Crystal record: Nb2MoVSe8 (Pm)

This crystal was built from Nb2MoVO8 (Pm; itself made from VO2 by substitution) by replacing O by Se.

Method
We optimised the atoms and lattice with plane-wave PBEsol in VASP, keeping the symmetry.

Computing times, on virtual CPUs of a shared server
Method | k-points | One run
PBEsol (VASP) | 5×9×3 | 2.4 min on 4 CPUs
revTPSS (VASP) | 5×9×3 | 5.6 min on 4 CPUs
One run is the wall time to compute the 12-atom cell from scratch, at fixed geometry with those k-points, plus any analysis of its bands, orbitals and charges, which differs between methods.

A machine-learned potential finds that this structure, once disturbed, distorts and gains at least 7 meV per atom. The density of states is a broadened average over interpolated bands, and can be 20% or more from the value at the Fermi level itself. The properties listed below are for a state without spin. A further run found that under PBEsol a magnetic state lies lower, so the missing moment comes from the set-up and isn't that functional's prediction.

Structure
The crystal is monoclinic (Pm). Its primitive cell in extended XYZ format, in Å:
12
Lattice="5.5881 0 0.0147 0 -3.3254 0 0.0939 0 -12.7896" pbc="T T T"
Se 1.157 0 -2.215
Se 4.499 0 -4.028
Se 4.02 -1.663 -0.939
Se 1.7 -1.663 -5.337
Se 1.226 0 -8.64
Se 4.483 0 -10.671
Se 4.001 -1.663 -7.328
Se 1.633 -1.663 -11.934
V 0.003 0 -0.055
Nb 0.047 0 -6.345
Nb 2.854 -1.663 -9.655
Mo 2.834 -1.663 -3.122

Properties
Property | PBEsol
Formation energy (eV/atom) | −0.593
Volume per atom (Å³) | 19.81
Density of states within 0.4 eV of E_F (states/eV per atom) | 0.72

It has no band gap in PBEsol.